Ta2NbMoCo8 (P3m1)

The starting structure is that of TaCo2 (P6_3/mmc), with 1/4 of the Ta replaced by Mo and 1/4 of the Ta replaced by Nb in one ordered arrangement.

How was it computed?
GPAW relaxed the cell in PBE, with GPAW's PBE PAW data sets, plane waves to 650 eV, Gaussian smearing of 0.1 eV. That geometry also served for r2SCAN (Quantum ESPRESSO). A copy was also relaxed with the machine-learned potential PET-OMat-S.

Computing times, on virtual CPUs of a shared server
Method | k-points | One run
PBE (GPAW) | 7×7×4 | 5.2 min on 8 CPUs
r2SCAN (Quantum ESPRESSO) | 7×7×4 | not given
PET-OMat-S | n/a | under 1 s on 1 CPU
One run is the wall time to compute the 12-atom cell from scratch, at fixed geometry with those k-points, plus any analysis of its bands, orbitals and charges, which differs between methods.

The spins were started parallel, and another order may lie lower.

Where are the atoms?
{"space_group": "P3m1 (No. 156)", "abc_angstrom": [4.76, 4.76, 7.716], "angles": [90, 90, 120], "sites": [["Co", "3d", 0.1697, 0.3395, 0.7498], ["Co", "3d", 0.3375, 0.1688, 0.2512], ["Co", "1a", 0, 0, 0.5017], ["Co", "1a", 0, 0, 0.9999], ["Nb", "1b", 0.3333, 0.6667, 0.4231], ["Mo", "1b", 0.3333, 0.6667, 0.0597], ["Ta", "1c", 0.6667, 0.3333, 0.5664], ["Ta", "1c", 0.6667, 0.3333, 0.946]]}

What does the calculation predict?
Method | Formation energy (eV/atom) | Spin moment per atom (μB) | Volume per atom (Å³) | Bulk modulus (GPa)
PBE | −0.151 | 0.47 | 12.62 | n/a
PET-OMat-S | −0.143 | n/a | 12.49 | 206
r2SCAN | n/a | 1.25 | n/a | n/a

It has no band gap in PBE, and the states at the Fermi level are mainly Co d.

What is known of its stability?
At 0 K, PET-OMat-S finds no imaginary vibration in a supercell of 48 atoms.